Computed properties of Ir2CoNi2Cu (P1)

Ir2CoNi2Cu was derived from Ir2Co3Cu (Cm; itself made from Co by substitution) by replacing 66.7% of the Co by Ni in an ordered pattern.

How was it computed?
The geometry is from PBEsol (420 eV cutoff). Values from the machine-learned potential SevenNet-l3i5 and r2SCAN follow a separate relaxation.

Computing times, on virtual CPUs of a shared Intel Xeon (Granite Rapids) server
Method | k-points | One run
PBEsol | 6×7×5 | 2.5 min on 16 CPUs
r2SCAN | 6×7×5 | 3.8 min on 16 CPUs
SevenNet-l3i5 | n/a | under 1 s on 1 CPU
One run is the wall time to compute the 12-atom cell from scratch, at fixed geometry with those k-points, plus any analysis of its bands, orbitals and charges, which differs between methods.

Bulk Ir2CoNi2Cu was computed with parallel spins. At its relaxed geometry under PBEsol, one antiparallel start ends about 35 meV per magnetic atom higher, and no other order was tried.

Where are the atoms?
The crystal is triclinic (P1). Its primitive cell in POSCAR format:
Ir2CoNi2Cu
1.0
-4.7292 1.3161 0.0271
0.0016 5.27 0.0024
1.6298 2.6329 -5.7882
Ni Co Cu Ir
4 2 2 4
Direct
0.613 0.6573 0.3727
0.6144 0.1623 0.3735
0.3853 0.3376 0.6317
0.9466 0.6688 0.6896
0.3868 0.8398 0.6311
0.947 0.1675 0.6871
0.0513 0.829 0.3164
0.0516 0.3311 0.3139
0.7187 0.3401 0.9595
0.7186 0.8414 0.9602
0.2838 0.6634 0.0308
0.283 0.1617 0.0335

What does the calculation predict?
Property | Method and value
Formation energy (eV/atom) | PBEsol gives 0.087, SevenNet-l3i5 gives 0.081
Spin moment per atom (μB) | PBEsol gives 0.56, r2SCAN gives 0.75
Volume per atom (Å³) | PBEsol gives 12.01, SevenNet-l3i5 gives 12.41
Bulk modulus (GPa) | SevenNet-l3i5 gives 240

It has no band gap in PBEsol, and the states at the Fermi level are mainly Ni d, Ir d and Co d.

What is known of its stability?
At 0 K, SevenNet-l3i5 finds no imaginary vibration in a supercell of 48 atoms. In PBEsol it is unstable against its elements.